Relaxed structures: HgBiOS

In HgBiOS, every S atom was replaced by Se or Te. Each began in the structure of HgBiOS, and the atoms and the lattice relaxed within its symmetry.

HgBiOS (C2), relaxed in PBEsol:
{"group": "C2", "cell": {"a": 5.472, "b": 5.438, "c": 11.339, "beta": 99.72}, "sites": [["Bi", "4c", 0.2013, 0.0154, 0.8857], ["Hg", "4c", 0.1181, 0.1475, 0.4097], ["O", "2a", 0, 0.2759, 0], ["O", "2a", 0, 0.7749, 0], ["S", "4c", 0.1629, 0.5379, 0.7499]]}

HgBiOTe (C2), relaxed in PBEsol:
{"group": "C2", "cell": {"a": 5.714, "b": 5.65, "c": 11.813, "beta": 101.87}, "sites": [["Bi", "4c", 0.2199, 0.4498, 0.8943], ["Hg", "4c", 0.1991, 0.4275, 0.5787], ["O", "2a", 0, 0.1982, 0], ["O", "2a", 0, 0.6992, 0], ["Te", "4c", 0.1267, 0.9477, 0.7311]]}

HgBiOSe (C2), held on the lattice of HgBiOS, relaxed in r2SCAN:
{"group": "C2", "cell": {"a": 5.518, "b": 5.495, "c": 11.55, "beta": 99.07}, "sites": [["Bi", "4c", 0.2025, 0.0211, 0.8901], ["Hg", "4c", 0.1192, 0.1396, 0.4124], ["O", "2a", 0, 0.2816, 0], ["O", "2a", 0, 0.778, 0], ["Se", "4c", 0.1473, 0.5357, 0.7497]]}

HgBiOSe (C2), held on the lattice of HgBiOS, relaxed in PBEsol:
{"group": "C2", "cell": {"a": 5.472, "b": 5.438, "c": 11.339, "beta": 99.73}, "sites": [["Bi", "4c", 0.1997, 0.0205, 0.8868], ["Hg", "4c", 0.126, 0.1507, 0.4138], ["O", "2a", 0, 0.2786, 0], ["O", "2a", 0, 0.7729, 0], ["Se", "4c", 0.1372, 0.5292, 0.7474]]}
